Crystal record: Au2Ni4In2BC (I4/mmm)

Au2Ni4In2BC was derived from IrNi2InB (P4/mmm) by replacing 50% of the B by C in an ordered pattern, then replacing Ir by Au.

How was it computed?
r2SCAN: meta-GGA DFT, gave the structure
HSE06: hybrid DFT, relaxed for itself
SevenNet-l3i5: machine-learned potential, relaxed for itself
HISS: hybrid DFT, relaxed for itself

Computing times, on virtual CPUs of a shared AMD EPYC server
Method | k-points | One run
r2SCAN | 8×8×8 | 76 s on 1 CPU
r2SCAN+rVV10 | 8×8×8 | 51 s on 1 CPU
HSE06 | 8×8×8 | 2.4 min on 12 CPUs
HISS | 8×8×8 | 59 s on 12 CPUs
SevenNet-l3i5 | n/a | under 1 s on 1 CPU
PBEsol+DMFT (w2dynamics) | 8×8×8 | not given
One run is the wall time to compute the 10-atom cell from scratch, at fixed geometry with those k-points, plus any analysis of its bands, orbitals and charges, which differs between methods. DMFT's k-points and times are for primitive cells, which can have fewer atoms, and one run covers its bands and all the iterations of its loop.

A machine-learned potential finds that this structure, once disturbed, distorts and gains at least 44 meV per atom. The properties listed below are for a state with no moment on Ni. The formation energy's elemental references include diamond-cubic C. HSE06 tends to make a metal's bands too wide and its moments too large, so a GGA is often nearer to measurement. HISS tends to make a metal's bands too wide and its moments too large, so a GGA is often nearer to measurement. HISS is a doubly range-separated hybrid on PBE, with exact exchange only at middle range. The density of states is a broadened average over interpolated bands, and can be 20% or more from the value at the Fermi level itself.

Where are the atoms?
Tetragonal, I4/mmm (No. 139), with a = 5.570 Å, c = 8.637 Å
C 2a (0, 0, 0)
B 2b (0, 0, 1/2)
Ni 8h (0.242, 0.242, 0)
In 4d (0, 1/2, 1/4)
Au 4e (0, 0, 0.256)

What does the calculation predict?
Formation energy (eV/atom): r2SCAN gives 0.165, HSE06 gives 0.145, SevenNet-l3i5 gives 0.138
Volume per atom (Å³): r2SCAN gives 13.40, HSE06 gives 13.29, SevenNet-l3i5 gives 13.97, HISS gives 13.09
Density of states at E_F (states/eV per atom): r2SCAN gives 0.39, HSE06 gives 0.27, HISS gives 0.24
Highest phonon at Γ (cm⁻¹): r2SCAN gives 694, HSE06 gives 715, SevenNet-l3i5 gives 833

It has no band gap in r2SCAN. It has none in HSE06 or HISS either. Dynamical mean-field theory (PBEsol+DMFT in w2dynamics; U = 8.5 eV and J = 0.93 eV on Ni d) describes the paramagnet at 600 K. Such results depend on U and J. The paramagnet is a Fermi liquid. It has a mass enhancement of 1.2 and no large unscreened d moment.

What is known of its stability?
At 0 K, r2SCAN finds it unstable, with imaginary vibration at the zone centre (down to 60i cm⁻¹). In r2SCAN it is unstable against its elements.